Relaxed structures from a DFT study of Ta on Al's site in Y3Al5O12 (Ia-3d)

They can include metastable forms and reference structures, such as a clean host or a free molecule. Learned potentials proposed many of the starting structures, and made any amorphous part.

A periodic cell (Al39O96TaY24, charge +1, atomic moments summing to 0.8 μB), relaxed in r2SCAN:
160
Lattice="0 0 -12.0104 0 12.0104 0 12.0104 0 0" pbc="T T T"
Y 3.086 1.541 -11.997
Al 8.937 1.529 -11.991
Y 9.005 4.517 -12.007
O 5.406 1.796 -11.642
O 6.612 4.221 -11.642
O 0.624 7.766 -11.643
O 11.328 10.091 -11.645
O 7.774 0.359 -11.397
O 4.22 5.639 -11.406
O 10.226 6.386 -11.401
O 1.852 11.625 -11.397
O 9.611 2.628 -10.795
O 2.42 3.387 -10.781
O 8.4 8.636 -10.796
O 3.623 9.367 -10.795
Al 6.011 3.015 -10.506
Y 0.028 3.081 -10.483
Al 12.009 8.935 -10.488
Y 5.998 8.988 -10.5
O 0.371 5.404 -10.215
O 6.373 6.612 -10.223
O 5.628 11.403 -10.229
O 11.633 0.699 -10.099
O 3.372 1.219 -9.614
O 8.638 4.791 -9.614
O 2.63 7.225 -9.613
O 9.389 10.801 -9.614
O 7.223 2.396 -9.382
O 4.797 3.614 -9.374
O 10.791 8.376 -9.353
O 1.204 9.621 -9.393
Al 4.505 0.001 -9.01
Al 3.017 3.018 -8.997
Al 9.005 3.007 -9.004
Al 1.506 6.01 -8.998
Y 4.505 6.01 -8.999
Al 7.503 6.004 -9.007
Y 10.5 6.007 -8.988
Al 2.998 9.008 -9.008
Al 9.006 9.005 -9.001
Y 7.492 12.004 -8.999
Y 1.518 0.033 -8.907
Al 10.487 12.008 -8.939
O 1.234 2.417 -8.623
O 10.795 3.612 -8.634
O 4.787 8.407 -8.634
O 7.22 9.615 -8.642
O 9.354 1.217 -8.377
O 2.64 4.798 -8.394
O 8.631 7.221 -8.4
O 3.366 10.801 -8.404
O 5.634 0.604 -7.794
O 6.373 5.401 -7.793
O 0.371 6.611 -7.788
O 11.641 11.389 -7.765
Al 0 3.008 -7.502
Y 6.009 3.013 -7.506
Y 0.003 8.999 -7.494
Al 6.007 9.008 -7.505
O 3.619 2.634 -7.22
O 8.401 3.379 -7.219
O 2.393 8.643 -7.223
O 9.61 9.381 -7.22
O 1.796 0.371 -6.609
O 10.222 5.637 -6.609
O 4.219 6.377 -6.612
O 7.787 11.64 -6.612
O 11.402 1.783 -6.386
O 0.605 4.22 -6.372
O 6.61 7.792 -6.377
O 5.399 10.223 -6.374
Al 0 0 -6.006
Al 6.005 0 -6.006
Al 3.017 1.506 -6.004
Y 8.988 1.512 -6.012
Y 3.011 4.507 -6.005
Al 9.009 4.505 -6
Al 0 6.005 -6.006
Al 6.005 6.005 -6.006
Al 3.001 7.505 -6.011
Y 8.998 7.504 -6.006
Y 3.022 10.498 -6
Al 8.993 10.504 -6.008
O 6.611 1.787 -5.638
O 5.4 4.218 -5.636
O 11.404 7.791 -5.639
O 0.608 10.227 -5.625
O 4.223 0.37 -5.4
O 7.791 5.633 -5.4
O 1.788 6.374 -5.402
O 10.214 11.639 -5.402
O 2.4 2.63 -4.792
O 9.617 3.368 -4.789
O 3.609 8.631 -4.793
O 8.391 9.376 -4.792
Al 6.003 3.002 -4.507
Y 12.007 3.011 -4.517
Al -0.001 9.002 -4.509
Y 6.001 8.997 -4.506
O 0.368 0.621 -4.246
O 11.639 5.4 -4.223
O 5.636 6.61 -4.22
O 6.376 11.406 -4.218
O 8.644 1.209 -3.608
O 3.378 4.79 -3.612
O 9.37 7.212 -3.617
O 2.655 10.793 -3.634
O 4.789 2.395 -3.371
O 7.223 3.603 -3.378
O 1.215 8.398 -3.377
O 10.776 9.593 -3.389
Al 1.522 0.002 -3.072
Y 10.491 11.977 -3.105
Y 4.517 0.005 -3.014
Al 7.504 -0.001 -3.003
Al 3.004 3.005 -3.011
Al 9.012 3.002 -3.004
Y 1.51 6.004 -3.023
Al 4.506 6.007 -3.006
Y 7.503 6 -3.013
Al 10.504 6.001 -3.014
Al 3.005 9.003 -3.008
Al 8.992 8.992 -3.015
O 1.219 3.634 -2.659
O 10.806 2.389 -2.619
O 7.213 8.397 -2.637
O 4.787 9.614 -2.63
O 2.621 1.209 -2.397
O 9.379 4.785 -2.399
O 3.371 7.219 -2.398
O 8.637 10.791 -2.398
O 0.377 11.311 -1.912
O 6.381 0.607 -1.784
O 5.636 5.398 -1.79
O 11.639 6.606 -1.796
Y 6.011 3.023 -1.513
Al 0.001 3.075 -1.524
Y 11.983 8.929 -1.526
Al 5.999 8.995 -1.506
O 8.387 2.643 -1.217
O 3.609 3.374 -1.216
O 9.589 8.623 -1.231
O 2.399 9.382 -1.216
O 10.158 0.385 -0.615
O 1.783 5.625 -0.611
O 7.79 6.371 -0.606
O 4.235 11.651 -0.615
O 0.681 1.92 -0.366
O 11.386 4.244 -0.368
O 5.397 7.789 -0.37
O 6.603 10.214 -0.37
Ta 0 -0.001 0
Al 6.005 0 -0.001
Al 3.007 4.512 0
Al 0 6.005 0
Al 6.004 6.005 -0.001
Y 3.003 7.493 -0.006
Al 9.003 7.498 -0.002
Al 3.072 10.482 -0.021
Y 8.924 10.47 -0.015

A periodic cell (Al19O48TaY12, atomic moments summing to 1.6 μB), relaxed in r2SCAN:
80
Lattice="6.0052 6.0052 -6.0052 6.0052 6.0052 6.0052 6.0052 -6.0052 -6.0052" pbc="T T T"
O 11.623 0.738 -10.101
Al 10.504 0.013 -8.942
O 13.243 2.412 -8.651
O 9.366 1.23 -8.379
Al 12.018 3.001 -7.529
O 8.452 3.408 -7.227
O 7.804 -0.364 -6.617
O 6.736 -4.115 -6.381
O 11.421 1.785 -6.402
O 12.605 4.217 -6.387
Y 14.934 4.486 -6.064
Al 9.021 -1.487 -6.015
Al 6.023 0.013 -6.017
Y 9.012 1.519 -6.018
Al 9.108 4.506 -6.011
Ta 6.045 5.903 -5.958
O 6.652 1.795 -5.647
O 10.236 -0.353 -5.416
O 13.776 6.386 -5.389
O 8.02 5.698 -5.303
O 8.435 -2.609 -4.791
O 14.412 2.634 -4.798
O 9.663 3.36 -4.795
Y 6.044 -2.96 -4.51
Al 5.993 2.973 -4.505
Y 12.022 2.997 -4.515
O 6.391 -0.583 -4.232
O 12.388 0.629 -4.248
O 11.639 5.408 -4.232
O 8.664 1.223 -3.621
O 15.401 4.812 -3.59
O 9.413 7.247 -3.602
O 7.232 3.603 -3.404
O 13.242 8.413 -3.373
O 4.805 2.381 -3.342
Al 3.022 -2.99 -3.015
Y 4.532 0.015 -3.003
Al 7.525 0.015 -3.019
Y 10.513 -0.011 -3.049
Al 3.022 3.018 -3.013
Al 9.026 3.008 -3.013
Y 7.536 6.028 -2.973
Al 10.522 6.016 -3.011
Y 13.521 6.012 -3.021
O 4.808 -2.387 -2.655
O 13.241 3.632 -2.662
O 10.82 2.401 -2.624
O 8.64 -1.214 -2.428
O 2.64 1.218 -2.416
O 9.392 4.798 -2.406
O 6.415 0.62 -1.794
O 5.662 5.385 -1.779
O 11.66 6.613 -1.796
Y 6.036 3.019 -1.511
Al 12.042 3.039 -1.515
Y 12.013 8.986 -1.51
O 9.583 8.617 -1.262
O 8.403 2.657 -1.229
O 3.63 3.396 -1.226
O 10.108 0.347 -0.673
O 4.275 -0.353 -0.649
O 7.813 6.373 -0.605
O 11.411 4.237 -0.381
Al 6.018 0.013 -0.011
Y 3.084 1.54 0.01
Al 8.968 1.514 -0.01
Y 9.04 4.51 -0.007
Al 6.025 6.011 -0.01
Al 9.026 7.518 -0.013
O 5.426 1.808 0.36
O 6.63 4.231 0.373
O 11.127 10.021 0.367
O 10.248 6.398 0.591
O 9.61 2.628 1.198
Al 6.026 3.019 1.502
O 8.679 4.803 2.359
O 4.801 3.618 2.621
Al 7.54 6.017 2.93
Al 3.017 3.004 2.991
O 6.406 5.32 4.088

A periodic cell (Al19O48TaY12, charge +2), relaxed in HSE06:
80
Lattice="6.0052 6.0052 -6.0052 6.0052 6.0052 6.0052 6.0052 -6.0052 -6.0052" pbc="T T T"
O 11.637 0.597 -10.174
Al 10.48 -0.02 -8.941
O 13.223 2.395 -8.641
O 9.363 1.213 -8.391
Al 12.004 2.988 -7.504
O 8.389 3.382 -7.222
O 7.788 -0.368 -6.618
O 6.604 -4.167 -6.381
O 11.401 1.781 -6.375
O 12.614 4.205 -6.373
Al 8.995 -1.497 -6.015
Al 6.007 0 -6.007
Y 8.998 1.501 -6.022
Al 9.078 4.474 -6.027
Y 14.898 4.469 -6.03
O 6.614 1.775 -5.649
O 10.211 -0.366 -5.405
O 7.845 5.631 -5.41
O 13.786 6.364 -5.4
O 8.402 -2.634 -4.796
O 14.405 2.632 -4.797
O 9.627 3.357 -4.795
Y 6.029 -2.886 -4.469
Al 6.027 2.934 -4.476
Y 11.997 2.991 -4.507
O 6.373 -0.601 -4.207
O 12.37 0.607 -4.232
O 11.644 5.395 -4.226
O 8.638 1.21 -3.615
O 15.394 4.79 -3.624
O 9.378 7.216 -3.612
O 4.795 2.385 -3.358
O 7.221 3.623 -3.383
O 13.221 8.398 -3.375
Y 10.474 -0.022 -3.121
Al 3.004 -3.003 -3.004
Y 4.506 0.015 -2.993
Al 7.503 0.008 -2.99
Al 3.004 3.003 -3.005
Al 9.009 3.003 -3.004
Al 10.515 5.998 -3.019
Y 13.513 5.991 -3.016
Y 7.543 6.028 -2.888
O 13.224 3.621 -2.651
O 4.797 -2.392 -2.634
O 10.797 2.383 -2.625
O 8.641 -1.211 -2.397
O 2.625 1.215 -2.385
O 9.38 4.796 -2.394
O 6.375 0.611 -1.783
O 5.648 5.398 -1.776
O 11.646 6.607 -1.802
Y 6.021 3.014 -1.502
Al 11.991 3.071 -1.533
Y 11.989 8.892 -1.538
O 8.391 2.649 -1.214
O 3.614 3.374 -1.212
O 9.617 8.639 -1.213
O 4.232 -0.358 -0.609
O 10.174 0.375 -0.599
O 7.807 6.371 -0.604
O 11.405 4.231 -0.36
Ta 0.001 0 -0.001
Al 6.007 0 -0.002
Y 3.121 1.537 0.021
Al 8.941 1.532 0.019
Y 9.02 4.505 0.013
Al 6.007 6.006 -0.002
Al 9.024 7.502 0.006
O 5.405 1.801 0.364
O 6.617 4.225 0.366
O 11.415 10.173 0.373
O 10.231 6.373 0.609
O 9.629 2.624 1.213
Al 6.014 3.017 1.495
O 8.655 4.793 2.383
O 4.796 3.61 2.633
Al 7.538 6.026 2.932
Al 3.004 3.003 3.001
O 6.381 5.409 4.165

A periodic cell (Al19O48TaY12, charge +1, net moment 1 μB), relaxed in HSE06:
80
Lattice="6.0052 6.0052 -6.0052 6.0052 6.0052 6.0052 6.0052 -6.0052 -6.0052" pbc="T T T"
O 11.644 0.687 -10.104
Al 10.493 -0.005 -8.945
O 13.235 2.412 -8.632
O 9.353 1.208 -8.381
Al 12.006 2.993 -7.507
O 8.405 3.374 -7.219
O 7.788 -0.381 -6.618
O 6.678 -4.093 -6.37
O 11.405 1.779 -6.383
O 12.612 4.204 -6.369
Al 9 -1.501 -6.011
Y 8.992 1.494 -6.018
Al 9.077 4.473 -6.023
Y 14.94 4.467 -6.021
Al 12.011 6.002 -6.007
O 6.629 1.762 -5.645
O 10.214 -0.367 -5.404
O 7.851 5.614 -5.397
O 13.788 6.357 -5.398
O 8.418 -2.626 -4.783
O 14.412 2.631 -4.798
O 9.632 3.35 -4.795
Y 6.031 -2.937 -4.487
Al 6.004 2.927 -4.485
Y 12.002 2.988 -4.505
O 6.375 -0.604 -4.207
O 12.377 0.617 -4.244
O 11.636 5.397 -4.227
O 8.647 1.207 -3.608
O 15.4 4.794 -3.611
O 9.368 7.209 -3.618
O 7.211 3.606 -3.388
O 13.226 8.394 -3.379
O 4.791 2.365 -3.343
Y 10.497 -0.033 -3.102
Y 4.505 0.003 -2.997
Al 7.51 0.001 -2.994
Al 3.003 2.999 -3.004
Al 9.01 2.999 -3.005
Al 10.507 5.998 -3.017
Y 13.51 5.993 -3.015
Y 7.526 6.032 -2.909
O 13.227 3.633 -2.666
O 4.794 -2.398 -2.633
O 10.807 2.392 -2.622
O 8.651 -1.209 -2.393
O 2.619 1.204 -2.398
O 9.371 4.791 -2.402
O 6.38 0.6 -1.783
O 5.643 5.382 -1.767
O 11.642 6.603 -1.803
Y 6.018 3.011 -1.503
Al 12.014 3.07 -1.524
Y 11.986 8.935 -1.531
O 8.386 2.647 -1.216
O 3.608 3.368 -1.211
O 9.6 8.626 -1.227
O 4.23 -0.359 -0.614
O 10.166 0.382 -0.614
O 7.805 6.365 -0.607
O 11.389 4.237 -0.366
Y 3.075 1.53 0.012
Al 8.942 1.524 0.012
Y 9.029 4.503 0.009
Al 6.007 6.002 -0.002
Al 12.011 6.002 -0.003
Al 9.018 7.501 0
O 5.406 1.795 0.358
O 6.615 4.219 0.374
O 11.341 10.089 0.359
O 10.23 6.381 0.607
O 9.613 2.622 1.209
Al 6.013 3.004 1.497
O 8.665 4.788 2.37
O 4.782 3.588 2.619
Al 7.527 6.003 2.935
Al 3.004 2.999 3
Al 9.009 2.999 3
O 6.376 5.31 4.094
Ta 6.008 6.003 6.001

A periodic cell (Al19O48TaY12, net moment 2 μB), relaxed in HSE06:
80
Lattice="6.0052 6.0052 -6.0052 6.0052 6.0052 6.0052 6.0052 -6.0052 -6.0052" pbc="T T T"
O 11.594 0.667 -10.091
Al 9.006 -2.997 -9.001
Al 10.479 -0.012 -8.92
O 13.242 2.422 -8.625
O 9.344 1.208 -8.367
Al 12.017 3.005 -7.506
O 8.426 3.369 -7.214
O 7.785 -0.391 -6.606
O 6.622 -4.002 -6.443
O 11.418 1.776 -6.396
O 12.612 4.219 -6.368
Al 9.005 -1.517 -6.005
Al 6.002 0.015 -5.998
Y 9.002 1.478 -6.008
Al 9.127 4.443 -6.002
Y 15.008 4.511 -6.007
O 6.636 1.766 -5.638
O 10.215 -0.372 -5.404
O 13.801 6.372 -5.387
O 7.97 5.457 -5.195
O 8.411 -2.623 -4.772
O 14.411 2.652 -4.792
O 9.683 3.297 -4.798
Y 6.052 -2.938 -4.488
Al 6.027 2.947 -4.478
Y 12.016 2.989 -4.52
O 6.374 -0.596 -4.2
O 12.369 0.619 -4.23
O 11.625 5.41 -4.229
O 8.647 1.206 -3.599
O 15.391 4.795 -3.595
O 9.383 7.246 -3.581
O 4.794 2.383 -3.35
O 13.227 8.413 -3.366
O 7.219 3.564 -3.344
Al 3.014 -3.001 -3.001
Y 4.508 0.02 -2.985
Al 7.513 0.003 -2.987
Y 10.497 0 -3.032
Al 9.008 3.006 -2.999
Y 7.528 6.046 -2.957
Al 10.505 6.018 -3.013
Y 13.506 6.011 -3.025
O 13.21 3.672 -2.679
O 4.801 -2.397 -2.634
O 10.795 2.427 -2.639
O 8.648 -1.208 -2.389
O 2.614 1.222 -2.42
O 9.381 4.801 -2.4
O 6.386 0.613 -1.779
O 5.644 5.375 -1.762
O 11.649 6.62 -1.801
Al 11.965 3.154 -1.552
Y 5.999 3.003 -1.482
Y 12.006 8.962 -1.508
O 8.396 2.665 -1.199
O 3.595 3.355 -1.208
O 9.62 8.653 -1.204
O 10.165 0.4 -0.666
O 4.227 -0.358 -0.639
O 7.806 6.379 -0.592
O 11.358 4.287 -0.359
Al 6.002 0.014 0.001
Ta 0.137 0.069 0.047
Y 2.934 1.477 0.025
Al 8.98 1.525 0.003
Y 9.016 4.518 0.011
Al 6.007 6.001 0.002
Al 9.015 7.523 0.008
O 5.408 1.792 0.378
O 6.612 4.224 0.388
O 11.404 10.136 0.381
O 10.227 6.406 0.621
O 9.617 2.635 1.217
Al 6.002 3.007 1.508
O 8.668 4.798 2.381
O 4.795 3.612 2.645
Al 7.526 6.009 2.945
Al 3.013 3.012 3.011
O 6.391 5.348 4.129

A periodic cell (Al19O48TaY12, charge -1, net moment 1 μB), relaxed in HSE06:
80
Lattice="6.0052 6.0052 -6.0052 6.0052 6.0052 6.0052 6.0052 -6.0052 -6.0052" pbc="T T T"
O 11.334 0.803 -10.072
Al 10.427 -0.024 -8.871
O 13.273 2.433 -8.606
O 9.286 1.187 -8.324
Al 12.028 2.996 -7.519
O 8.45 3.338 -7.247
O 7.782 -0.401 -6.599
O 6.647 -4.091 -6.545
O 11.42 1.774 -6.403
O 12.627 4.207 -6.369
Al 9.2 4.421 -6.095
Al 9.019 -1.507 -6.004
Al 6.003 -0.006 -5.999
Y 8.993 1.471 -6.003
Y 15.002 4.507 -5.997
Ta 6.138 6.113 -5.806
O 6.626 1.782 -5.655
O 10.231 -0.363 -5.414
O 8.012 5.462 -5.447
O 13.786 6.367 -5.38
O 8.446 -2.592 -4.759
O 14.421 2.643 -4.793
O 9.692 3.309 -4.829
Y 6.113 -3.049 -4.507
Al 6.012 2.953 -4.489
Y 12.021 2.976 -4.53
O 6.393 -0.583 -4.209
O 12.37 0.616 -4.21
O 11.615 5.406 -4.232
O 8.665 1.207 -3.612
O 15.364 4.778 -3.575
O 9.42 7.254 -3.591
O 4.8 2.383 -3.351
O 7.231 3.562 -3.393
O 13.214 8.408 -3.364
Y 7.463 6.072 -3.17
Y 4.524 -0.002 -3
Al 7.531 0.003 -3
Y 10.526 0.013 -2.98
Al 3 2.993 -2.985
Al 9.006 3.018 -3.019
Al 10.493 6.004 -3.005
Y 13.48 6.003 -3.016
Al 9.03 9.019 -2.985
O 10.784 2.424 -2.656
O 13.204 3.657 -2.69
O 4.807 -2.416 -2.64
O 8.668 -1.196 -2.375
O 2.639 1.214 -2.418
O 9.365 4.794 -2.422
O 6.417 0.62 -1.789
O 5.644 5.358 -1.78
O 11.644 6.6 -1.794
Al 11.969 3.123 -1.568
Y 6.016 3.016 -1.498
Y 12.033 9.013 -1.506
O 8.394 2.649 -1.22
O 3.599 3.363 -1.207
O 9.64 8.659 -1.198
O 4.3 -0.365 -0.671
O 10.166 0.393 -0.603
O 7.801 6.388 -0.567
O 11.373 4.246 -0.368
Al 6.018 0.015 -0.009
Al 8.963 1.525 0.015
Y 9.012 4.525 -0.021
Al 6.028 6.003 -0.013
Al 9.018 7.517 -0.002
Y 2.973 1.494 0.097
O 5.421 1.802 0.371
O 6.616 4.222 0.38
O 11.373 10.169 0.404
O 10.236 6.396 0.607
O 9.543 2.669 1.203
Al 6.007 3.014 1.507
O 8.667 4.803 2.394
O 4.811 3.631 2.652
Al 9.023 2.995 2.984
Al 7.529 6.007 2.978
O 6.417 5.352 4.182

A periodic cell (Al19O48TaY12, charge -2), relaxed in HSE06:
80
Lattice="6.0052 6.0052 -6.0052 6.0052 6.0052 6.0052 6.0052 -6.0052 -6.0052" pbc="T T T"
O 11.625 0.597 -10.119
Al 9.022 -2.984 -9.02
Al 10.489 -0.032 -8.942
O 13.217 2.378 -8.661
O 9.372 1.213 -8.389
Al 12.005 3.003 -7.537
O 8.509 3.38 -7.264
O 7.797 -0.383 -6.604
O 6.704 -4.169 -6.422
O 11.395 1.792 -6.419
O 12.579 4.209 -6.393
Y 15.066 4.511 -6.12
Al 9.008 -1.505 -5.998
Al 11.999 0.008 -6.011
Y 8.99 1.507 -6.016
Al 8.981 4.498 -6.007
Al 12.01 5.993 -6.001
O 6.659 1.775 -5.628
O 10.213 -0.36 -5.422
O 13.774 6.369 -5.373
O 7.887 5.688 -5.283
O 8.395 -2.647 -4.799
O 14.42 2.639 -4.801
O 9.602 3.362 -4.801
Y 6.01 -3.067 -4.534
Y 12.009 3.005 -4.523
Al 6.021 2.903 -4.445
O 12.382 0.681 -4.312
O 6.376 -0.591 -4.224
O 11.622 5.399 -4.233
O 8.65 1.211 -3.592
O 9.389 7.218 -3.609
O 15.32 4.805 -3.48
O 13.244 8.413 -3.373
O 4.838 2.313 -3.271
O 7.226 3.593 -3.35
Y 4.539 -0.007 -2.987
Al 7.516 0.002 -3.016
Al 9.013 2.991 -3.005
Y 7.514 6.019 -2.969
Al 10.508 5.999 -3.003
Y 13.493 6.037 -2.999
Y 10.535 -0.095 -2.945
O 4.816 -2.397 -2.685
O 13.207 3.605 -2.665
O 10.795 2.431 -2.641
O 2.686 1.245 -2.456
O 8.597 -1.243 -2.442
O 9.368 4.791 -2.402
O 6.406 0.583 -1.771
O 5.652 5.37 -1.755
O 11.641 6.512 -1.782
Y 6.015 3.012 -1.471
Al 12.017 3.015 -1.519
Y 11.992 9.241 -1.413
O 9.569 8.603 -1.261
O 8.362 2.677 -1.196
O 3.615 3.366 -1.194
O 4.201 -0.362 -0.618
O 10.121 0.513 -0.647
O 7.814 6.367 -0.604
O 11.395 4.192 -0.346
Ta 11.955 11.737 -0.101
Y 3.014 1.511 -0.015
Al 8.913 1.545 0.03
Y 9.045 4.52 -0.007
Al 12.02 6.014 -0.014
Al 9.026 7.525 -0.011
O 5.42 1.793 0.372
O 6.613 4.228 0.402
O 10.241 6.398 0.596
O 11.054 10.065 0.756
O 9.596 2.64 1.218
Al 6.014 3.004 1.534
O 8.706 4.831 2.311
O 4.762 3.615 2.585
Al 7.598 6.109 2.798
Al 3.018 2.99 2.991
Al 9.009 3.006 2.992
O 6.55 5.508 3.987

A periodic cell (Al19O48TaY12), relaxed in HSE06:
80
Lattice="6.0052 6.0052 -6.0052 6.0052 6.0052 6.0052 6.0052 -6.0052 -6.0052" pbc="T T T"
O 11.445 0.598 -10.096
Al 10.428 -0.066 -8.86
O 13.257 2.424 -8.605
O 9.324 1.188 -8.349
Al 12.018 3.004 -7.508
O 8.438 3.341 -7.246
O 6.603 -4.091 -6.572
O 7.783 -0.389 -6.6
O 11.416 1.778 -6.393
O 12.618 4.217 -6.367
Al 9.154 4.422 -6.07
Al 9.01 -1.503 -5.997
Al 6.004 0.003 -5.99
Y 8.994 1.475 -6.001
Y 14.999 4.505 -5.987
O 6.622 1.785 -5.642
O 10.223 -0.363 -5.396
O 7.918 5.438 -5.405
O 13.796 6.369 -5.388
O 8.43 -2.599 -4.758
O 14.412 2.641 -4.792
O 9.666 3.318 -4.817
Y 6.104 -3.022 -4.506
Al 6.016 2.962 -4.478
Y 12.014 2.989 -4.528
O 6.389 -0.596 -4.203
O 12.373 0.616 -4.219
O 11.621 5.411 -4.227
O 8.646 1.213 -3.603
O 15.353 4.764 -3.572
O 9.411 7.252 -3.581
O 7.219 3.598 -3.37
O 13.224 8.407 -3.364
O 4.797 2.389 -3.346
Al 3.024 -3.014 -3.016
Y 4.517 0.005 -2.994
Al 7.519 0.004 -2.989
Y 10.508 0.018 -3.016
Al 2.991 2.989 -2.981
Al 8.994 3.023 -3.014
Al 10.508 6.012 -3
Y 13.486 6.008 -3.016
Y 7.507 6.101 -3.022
Al 9.032 9.031 -2.978
O 10.769 2.433 -2.664
O 13.199 3.661 -2.687
O 4.812 -2.413 -2.645
O 8.663 -1.194 -2.37
O 2.634 1.214 -2.407
O 9.365 4.811 -2.411
O 6.394 0.616 -1.78
O 5.647 5.367 -1.751
O 11.647 6.613 -1.787
Al 11.945 3.149 -1.583
Y 6.011 3.011 -1.487
Y 12.029 8.994 -1.5
O 8.395 2.658 -1.207
O 3.593 3.36 -1.194
O 9.64 8.663 -1.193
O 4.253 -0.359 -0.638
O 10.196 0.409 -0.604
O 7.807 6.389 -0.595
O 11.373 4.254 -0.359
Al 6.008 0.015 -0.001
Al 8.967 1.527 0.012
Y 9.018 4.519 0.004
Al 6.021 6.003 0.003
Al 9.022 7.519 0.005
Ta 0.134 0.135 0.135
Y 2.983 1.5 0.098
O 5.409 1.801 0.384
O 6.621 4.224 0.39
O 11.406 10.196 0.409
O 10.231 6.394 0.617
O 9.604 2.635 1.214
Al 6.009 3.015 1.514
O 8.663 4.796 2.389
O 4.812 3.635 2.659
Al 7.533 6.016 2.962
O 6.415 5.401 4.191

A periodic cell (Al19O48TaY12, charge -1, net moment 3 μB), relaxed in HSE06:
80
Lattice="6.0052 6.0052 -6.0052 6.0052 6.0052 6.0052 6.0052 -6.0052 -6.0052" pbc="T T T"
O 11.489 0.792 -9.986
Al 10.454 -0.013 -8.871
O 13.263 2.437 -8.624
O 9.3 1.197 -8.33
Al 12.022 2.999 -7.527
O 8.437 3.367 -7.221
O 7.779 -0.405 -6.604
O 6.763 -3.984 -6.508
O 11.421 1.77 -6.413
O 12.615 4.208 -6.374
Al 9.011 -1.518 -6.005
Y 8.99 1.475 -6.004
Al 9.162 4.444 -6.033
Y 15.02 4.508 -6.004
Ta 6.119 6.11 -5.881
O 6.635 1.773 -5.65
O 10.22 -0.366 -5.413
O 13.788 6.366 -5.383
O 8.043 5.495 -5.261
O 8.444 -2.613 -4.764
O 14.419 2.645 -4.799
O 9.695 3.295 -4.813
Y 6.059 -3.044 -4.522
Al 6.007 2.953 -4.494
Y 12.021 2.979 -4.533
O 6.382 -0.59 -4.213
O 12.373 0.622 -4.231
O 11.611 5.41 -4.238
O 8.657 1.208 -3.607
O 15.384 4.796 -3.582
O 9.4 7.251 -3.58
O 7.222 3.562 -3.381
O 13.222 8.409 -3.364
O 4.799 2.377 -3.35
Y 7.489 6.048 -3.072
Al 3.013 -3.005 -3.009
Y 4.52 -0.002 -3.001
Al 7.524 -0.003 -3.004
Y 10.517 0.005 -2.998
Al 3.004 3.002 -2.998
Al 9.011 3.009 -3.011
Al 10.494 6.01 -3.009
Y 13.489 6.009 -3.027
O 13.213 3.679 -2.71
O 4.797 -2.407 -2.644
O 10.805 2.426 -2.64
O 8.659 -1.204 -2.392
O 2.636 1.213 -2.439
O 9.37 4.792 -2.413
O 6.407 0.611 -1.79
O 5.644 5.341 -1.758
O 11.647 6.604 -1.8
Al 11.997 3.14 -1.56
Y 6.008 3.008 -1.495
Y 12.02 9.012 -1.502
O 8.388 2.658 -1.216
O 3.603 3.363 -1.217
O 9.624 8.652 -1.211
O 4.269 -0.366 -0.671
O 10.135 0.391 -0.672
O 7.803 6.378 -0.591
O 11.35 4.259 -0.371
Al 6.009 0.008 -0.012
Y 2.957 1.484 0.044
Al 8.964 1.519 -0.003
Y 9.015 4.518 -0.01
Al 6.019 5.997 -0.008
Al 12.005 6.004 0.003
Al 9.014 7.518 -0.008
O 5.418 1.796 0.367
O 6.618 4.219 0.389
O 11.333 10.122 0.383
O 10.229 6.401 0.606
O 9.569 2.64 1.207
Al 6.005 3.006 1.508
O 8.667 4.797 2.378
O 4.805 3.618 2.645
Al 3.017 3.013 3.01
Al 7.525 6.004 2.957
O 6.4 5.333 4.13

A periodic cell (Al19O48TaY12, charge +2), relaxed in DD-RSH-CAM:
80
Lattice="6.0052 6.0052 -6.0052 6.0052 6.0052 6.0052 6.0052 -6.0052 -6.0052" pbc="T T T"
O 11.642 0.575 -10.174
Al 10.48 -0.02 -8.942
O 13.221 2.411 -8.641
O 9.362 1.21 -8.404
Al 12.003 2.99 -7.503
O 8.406 3.377 -7.22
O 7.791 -0.365 -6.602
O 6.581 -4.167 -6.376
O 11.417 1.784 -6.372
O 12.603 4.202 -6.37
Al 8.996 -1.496 -6.016
Al 6.007 0 -6.007
Y 8.997 1.503 -6.023
Al 9.076 4.474 -6.028
Y 14.889 4.47 -6.036
O 6.599 1.775 -5.648
O 10.209 -0.363 -5.416
O 7.844 5.636 -5.432
O 13.786 6.365 -5.415
O 8.418 -2.634 -4.798
O 14.418 2.636 -4.801
O 9.615 3.356 -4.798
Y 6.035 -2.877 -4.469
Al 6.028 2.935 -4.476
Y 11.995 2.99 -4.505
O 6.369 -0.591 -4.204
O 12.371 0.592 -4.232
O 11.647 5.411 -4.223
O 8.642 1.206 -3.601
O 15.389 4.792 -3.607
O 9.378 7.214 -3.596
O 4.798 2.397 -3.357
O 7.219 3.605 -3.378
O 13.217 8.412 -3.371
Y 10.474 -0.028 -3.13
Al 3.004 -3.003 -3.005
Y 4.503 0.017 -2.992
Al 7.503 0.009 -2.991
Al 3.004 3.003 -3.005
Al 9.009 3.003 -3.004
Al 10.516 5.997 -3.018
Y 13.516 5.988 -3.017
Y 7.543 6.034 -2.879
O 13.22 3.608 -2.652
O 4.801 -2.406 -2.638
O 10.799 2.4 -2.63
O 8.641 -1.209 -2.412
O 2.629 1.213 -2.402
O 9.376 4.8 -2.408
O 6.371 0.595 -1.786
O 5.648 5.414 -1.777
O 11.65 6.596 -1.805
Y 6.023 3.015 -1.504
Al 11.991 3.07 -1.533
Y 11.983 8.883 -1.538
O 8.404 2.65 -1.211
O 3.6 3.369 -1.208
O 9.601 8.639 -1.211
O 4.232 -0.359 -0.594
O 10.175 0.37 -0.577
O 7.81 6.368 -0.593
O 11.42 4.231 -0.36
Ta 0.001 0 -0.001
Al 6.007 0 -0.002
Y 3.13 1.537 0.027
Al 8.942 1.532 0.019
Y 9.021 4.503 0.015
Al 6.007 6.006 -0.002
Al 9.023 7.501 0.007
O 5.415 1.803 0.361
O 6.601 4.222 0.363
O 11.437 10.173 0.368
O 10.228 6.37 0.593
O 9.612 2.629 1.211
Al 6.016 3.016 1.494
O 8.656 4.796 2.396
O 4.798 3.595 2.632
Al 7.538 6.026 2.933
Al 3.004 3.003 3.001
O 6.376 5.432 4.166
